Relaxed structures: ScInAl2N4

Biaxial strain was applied to ScInAl2N4 in the (001) plane. Positive strain is tensile. Indices refer to the conventional cell of the ordered crystal (P2/m). On the hexagonal axes of the simpler crystal in which Sc and In aren't told apart, (001) is of the type {0001}. The atoms and the rest of the lattice relaxed, so that the only stress is the imposed one.

ScInAl2N4 (P2/m), relaxed in optB86b-vdW (VASP):
{"group": "P2/m", "cell": {"a": 5.266, "b": 3.069, "c": 5.347, "beta": 109.19}, "sites": [["Al", "1b", 0, 0.5, 0], ["Al", "1d", 0.5, 0, 0], ["In", "1c", 0, 0, 0.5], ["N", "2m", 0.2477, 0, 0.2268], ["N", "2n", 0.2627, 0.5, 0.7837], ["Sc", "1h", 0.5, 0.5, 0.5]]}

ScInAl2N4 (P2/m), relaxed in OFR2 (VASP):
{"group": "P2/m", "cell": {"a": 5.257, "b": 3.062, "c": 5.328, "beta": 109.24}, "sites": [["Al", "1b", 0, 0.5, 0], ["Al", "1d", 0.5, 0, 0], ["In", "1c", 0, 0, 0.5], ["N", "2m", 0.2475, 0, 0.227], ["N", "2n", 0.2622, 0.5, 0.7829], ["Sc", "1h", 0.5, 0.5, 0.5]]}

ScInAl2N4 (P2/m), -1% biaxial strain in the (001) plane, relaxed in r2SCAN (VASP):
{"group": "P2/m", "cell": {"a": 5.205, "b": 3.031, "c": 5.344, "beta": 108.95}, "sites": [["Al", "1b", 0, 0.5, 0], ["Al", "1d", 0.5, 0, 0], ["In", "1c", 0, 0, 0.5], ["N", "2m", 0.2464, 0, 0.2259], ["N", "2n", 0.2624, 0.5, 0.7837], ["Sc", "1h", 0.5, 0.5, 0.5]]}

ScInAl2N4 (P2/m), -1% biaxial strain in the (001) plane, relaxed in PBEsol (Quantum ESPRESSO):
{"group": "P2/m", "cell": {"a": 5.192, "b": 3.026, "c": 5.332, "beta": 108.99}, "sites": [["Al", "1b", 0, 0.5, 0], ["Al", "1d", 0.5, 0, 0], ["In", "1c", 0, 0, 0.5], ["N", "2m", 0.2478, 0, 0.2279], ["N", "2n", 0.2623, 0.5, 0.7829], ["Sc", "1h", 0.5, 0.5, 0.5]]}

ScInAl2N4 (P2/m), -1% biaxial strain in the (001) plane, relaxed in OFR2 (VASP):
{"group": "P2/m", "cell": {"a": 5.204, "b": 3.031, "c": 5.341, "beta": 109.0}, "sites": [["Al", "1b", 0, 0.5, 0], ["Al", "1d", 0.5, 0, 0], ["In", "1c", 0, 0, 0.5], ["N", "2m", 0.2471, 0, 0.2269], ["N", "2n", 0.2626, 0.5, 0.7836], ["Sc", "1h", 0.5, 0.5, 0.5]]}

ScInAl2N4 (P2/m), +1% biaxial strain in the (001) plane, relaxed in r2SCAN (VASP):
{"group": "P2/m", "cell": {"a": 5.311, "b": 3.092, "c": 5.322, "beta": 109.4}, "sites": [["Al", "1b", 0, 0.5, 0], ["Al", "1d", 0.5, 0, 0], ["In", "1c", 0, 0, 0.5], ["N", "2m", 0.247, 0, 0.2262], ["N", "2n", 0.2616, 0.5, 0.7823], ["Sc", "1h", 0.5, 0.5, 0.5]]}

ScInAl2N4 (P2/m), +1% biaxial strain in the (001) plane, relaxed in PBEsol (Quantum ESPRESSO):
{"group": "P2/m", "cell": {"a": 5.297, "b": 3.087, "c": 5.306, "beta": 109.45}, "sites": [["Al", "1b", 0, 0.5, 0], ["Al", "1d", 0.5, 0, 0], ["In", "1c", 0, 0, 0.5], ["N", "2m", 0.2485, 0, 0.2281], ["N", "2n", 0.2615, 0.5, 0.7814], ["Sc", "1h", 0.5, 0.5, 0.5]]}

ScInAl2N4 (P2/m), +1% biaxial strain in the (001) plane, relaxed in OFR2 (VASP):
{"group": "P2/m", "cell": {"a": 5.309, "b": 3.093, "c": 5.316, "beta": 109.47}, "sites": [["Al", "1b", 0, 0.5, 0], ["Al", "1d", 0.5, 0, 0], ["In", "1c", 0, 0, 0.5], ["N", "2m", 0.2478, 0, 0.2271], ["N", "2n", 0.2618, 0.5, 0.7822], ["Sc", "1h", 0.5, 0.5, 0.5]]}

ScInAl2N4 (P2/m), +2% biaxial strain in the (001) plane, relaxed in r2SCAN (VASP):
{"group": "P2/m", "cell": {"a": 5.311, "b": 3.123, "c": 5.363, "beta": 109.63}, "sites": [["Al", "1b", 0, 0.5, 0], ["Al", "1c", 0, 0, 0.5], ["In", "1d", 0.5, 0, 0], ["N", "2m", 0.2264, 0, 0.2474], ["N", "2n", 0.2185, 0.5, 0.7388], ["Sc", "1h", 0.5, 0.5, 0.5]]}

ScInAl2N4 (P2/m), +2% biaxial strain in the (001) plane, relaxed in PBEsol (Quantum ESPRESSO):
{"group": "P2/m", "cell": {"a": 5.294, "b": 3.118, "c": 5.349, "beta": 109.68}, "sites": [["Al", "1b", 0, 0.5, 0], ["Al", "1c", 0, 0, 0.5], ["In", "1d", 0.5, 0, 0], ["N", "2m", 0.2282, 0, 0.2489], ["N", "2n", 0.2194, 0.5, 0.7389], ["Sc", "1h", 0.5, 0.5, 0.5]]}

ScInAl2N4 (P2/m), +2% biaxial strain in the (001) plane, relaxed in optB86b-vdW (VASP):
{"group": "P2/m", "cell": {"a": 5.323, "b": 3.13, "c": 5.372, "beta": 109.65}, "sites": [["Al", "1b", 0, 0.5, 0], ["Al", "1c", 0, 0, 0.5], ["In", "1d", 0.5, 0, 0], ["N", "2m", 0.227, 0, 0.2485], ["N", "2n", 0.2178, 0.5, 0.738], ["Sc", "1h", 0.5, 0.5, 0.5]]}

ScInAl2N4 (P2/m), +2% biaxial strain in the (001) plane, relaxed in OFR2 (VASP):
{"group": "P2/m", "cell": {"a": 5.303, "b": 3.123, "c": 5.362, "beta": 109.7}, "sites": [["Al", "1b", 0, 0.5, 0], ["Al", "1c", 0, 0, 0.5], ["In", "1d", 0.5, 0, 0], ["N", "2m", 0.2272, 0, 0.2482], ["N", "2n", 0.2186, 0.5, 0.7386], ["Sc", "1h", 0.5, 0.5, 0.5]]}

ScInAl2N4 (P2/m), +2% biaxial strain in the (001) plane, other dimensions held, relaxed in r2SCAN (VASP):
{"group": "P2/m", "cell": {"a": 5.345, "b": 3.123, "c": 5.363, "beta": 109.53}, "sites": [["Al", "1b", 0, 0.5, 0], ["Al", "1c", 0, 0, 0.5], ["In", "1d", 0.5, 0, 0], ["N", "2m", 0.2266, 0, 0.2474], ["N", "2n", 0.2181, 0.5, 0.7387], ["Sc", "1h", 0.5, 0.5, 0.5]]}

ScInAl2N4 (P2/m), +2% biaxial strain in the (001) plane, other dimensions held, relaxed in PBEsol (Quantum ESPRESSO):
{"group": "P2/m", "cell": {"a": 5.33, "b": 3.118, "c": 5.349, "beta": 109.58}, "sites": [["Al", "1b", 0, 0.5, 0], ["Al", "1c", 0, 0, 0.5], ["In", "1d", 0.5, 0, 0], ["N", "2m", 0.2285, 0, 0.2488], ["N", "2n", 0.219, 0.5, 0.7389], ["Sc", "1h", 0.5, 0.5, 0.5]]}

ScInAl2N4 (P2/m), +2% biaxial strain in the (001) plane, other dimensions held, relaxed in OFR2 (VASP):
{"group": "P2/m", "cell": {"a": 5.34, "b": 3.123, "c": 5.362, "beta": 109.59}, "sites": [["Al", "1b", 0, 0.5, 0], ["Al", "1c", 0, 0, 0.5], ["In", "1d", 0.5, 0, 0], ["N", "2m", 0.2275, 0, 0.2482], ["N", "2n", 0.2182, 0.5, 0.7386], ["Sc", "1h", 0.5, 0.5, 0.5]]}
